Relaxed structures: SmO

The crystal structure of SmO at 12 GPa was changed from rocksalt to zinc blende or wurtzite. The composition was held, and the atoms and the lattice relaxed at 12 GPa within each structure's symmetry.

SmO (F-43m), at 12 GPa, spin-polarized, relaxed in PBE (VASP):
{"group": "F-43m", "cell": {"a": 5.24}, "sites": [["O", "4d", 0.25, 0.25, 0.75], ["Sm", "4a", 0, 0, 0]]}

SmO (P63/mmc), at 12 GPa, spin-polarized, relaxed in PBE (VASP):
{"group": "P6_3/mmc", "cell": {"a": 4.003, "c": 4.888}, "sites": [["O", "2c", "1/3", "2/3", 0.25], ["Sm", "2d", "1/3", "2/3", 0.75]]}
